Relaxed structures: CrSi2

In CrSi2, every Si atom was replaced by Ge, Sn or Pb. Each began in the structure of CrSi2, and the atoms and the lattice relaxed within its symmetry.

CrSi2 (P6222), relaxed in r2SCAN (VASP):
{"group": "P6_222", "cell": {"a": 4.366, "c": 6.316}, "sites": [["Cr", "3c", 0, 0.5, "2/3"], ["Si", "6i", 0.1661, 0.3323, 0]]}

CrGe2 (P6222), relaxed in PBEsol (GPAW):
{"group": "P6_222", "cell": {"a": 4.626, "c": 6.561}, "sites": [["Cr", "3c", 0, 0.5, "2/3"], ["Ge", "6i", 0.1685, 0.3369, 0]]}

CrPb2 (P6222), spin-polarized, unstable to distortion according to a learned potential, relaxed in r2SCAN (VASP):
{"group": "P6_222", "cell": {"a": 5.629, "c": 8.527}, "sites": [["Cr", "3c", 0, 0.5, "2/3"], ["Pb", "6i", 0.1702, 0.3404, 0]]}

CrPb2 (P6222), spin-polarized, unstable to distortion according to a learned potential, relaxed in PBEsol (GPAW):
{"group": "P6_222", "cell": {"a": 5.532, "c": 8.268}, "sites": [["Cr", "3c", 0, 0.5, "2/3"], ["Pb", "6i", 0.1712, 0.3424, 0]]}

CrGe2 (P6222), held on the lattice of CrSi2, relaxed in r2SCAN (VASP):
{"group": "P6_222", "cell": {"a": 4.366, "c": 6.316}, "sites": [["Cr", "3c", 0, 0.5, "2/3"], ["Ge", "6i", 0.1677, 0.3354, 0]]}

CrGe2 (P6222), held on the lattice of CrSi2, relaxed in PBEsol (GPAW):
{"group": "P6_222", "cell": {"a": 4.376, "c": 6.327}, "sites": [["Cr", "3c", 0, 0.5, "2/3"], ["Ge", "6i", 0.168, 0.336, 0]]}
